Relaxed structures: Cu7Zn

One point defect at a time was put into Cu7Zn: Cu vacancy (site 3 of 5); Cu vacancy (site 4 of 5); Zn vacancy. The perfect cell has 32 atoms. Its lattice was held, and the atoms relaxed.

Cu7Zn (P2/m), relaxed in PBEsol:
{"group": "P2/m", "cell": {"a": 4.391, "b": 2.544, "c": 8.407, "beta": 100.32}, "sites": [["Cu", "1a", 0, 0, 0], ["Cu", "1f", 0, 0.5, 0.5], ["Cu", "1g", 0.5, 0, 0.5], ["Cu", "2m", 0.2492, 0, 0.7471], ["Cu", "2n", 0.2483, 0.5, 0.2521], ["Zn", "1e", 0.5, 0.5, 0]]}

A neutral Cu vacancy (site 3 of 5) in Cu7Zn (P2/m), 32-atom cell, relaxed in PBEsol:
{"group": "C2/m", "cell": {"a": 8.782, "b": 10.177, "c": 8.76, "beta": 109.22}, "sites": [["Cu", "2a", 0, 0, 0], ["Cu", "2b", 0, 0.5, 0], ["Cu", "2d", 0, 0.5, 0.5], ["Cu", "4g", 0, 0.2496, 0], ["Cu", "4h", 0, 0.2472, 0.5], ["Cu", "4i", 0.2458, 0, 0.7427], ["Cu", "4i", 0.2495, 0.5, 0.7474], ["Cu", "8j", 0.0018, 0.1235, 0.2548], ["Cu", "8j", 0.0026, 0.3746, 0.2526], ["Cu", "8j", 0.2485, 0.2501, 0.7461], ["Cu", "8j", 0.249, 0.1243, 0.4997], ["Zn", "8j", 0.25, 0.1249, 0.9984]]}

A neutral Cu vacancy (site 4 of 5) in Cu7Zn (P2/m), 32-atom cell, relaxed in PBEsol:
31
Lattice="-4.3912 5.0885 0.0114 -4.3912 -5.0885 0.0114 2.9059 0 8.2638" pbc="T T T"
Zn -6.587 -1.277 0.016
Cu -0.012 0 0.001
Zn -6.587 1.277 0.016
Cu -3.672 -3.817 2.107
Cu -1.468 -2.539 2.094
Cu -3.679 -1.27 2.086
Cu -5.868 0 2.121
Cu -1.473 0 2.092
Cu -3.679 1.27 2.086
Cu -1.468 2.539 2.094
Cu -3.672 3.817 2.107
Cu -2.932 0 4.144
Cu -2.936 -2.542 4.151
Cu -5.136 -1.276 4.155
Cu -0.731 -1.255 4.159
Cu 1.439 0 4.169
Cu -5.136 1.276 4.155
Cu -0.731 1.255 4.159
Cu -2.936 2.542 4.151
Cu -2.201 -3.82 6.193
Cu -0.01 -2.519 6.175
Cu -2.183 -1.26 6.194
Cu -4.401 0 6.193
Cu -2.183 1.26 6.194
Cu -0.01 2.519 6.175
Cu -2.201 3.82 6.193
Zn 0.69 -1.253 8.224
Zn 0.69 1.253 8.224
Cu -1.485 -2.546 8.265
Cu -1.49 0 8.266
Cu -1.485 2.546 8.265

A neutral Zn vacancy in Cu7Zn (P2/m), 32-atom cell, relaxed in PBEsol:
{"group": "C2/m", "cell": {"a": 8.782, "b": 10.177, "c": 8.76, "beta": 109.22}, "sites": [["Cu", "2c", 0, 0, 0.5], ["Cu", "2d", 0, 0.5, 0.5], ["Cu", "4h", 0, 0.2503, 0.5], ["Cu", "4i", 0.2465, 0.5, 0.2459], ["Cu", "4i", 0.2496, 0.5, 0.7475], ["Cu", "8j", 0.0007, 0.3771, 0.7485], ["Cu", "8j", 0.001, 0.1258, 0.7487], ["Cu", "8j", 0.2495, 0.2505, 0.2504], ["Cu", "8j", 0.2496, 0.1238, 0.0014], ["Cu", "8j", 0.2496, 0.1248, 0.5014], ["Zn", "2a", 0, 0, 0], ["Zn", "4g", 0, 0.2639, 0]]}
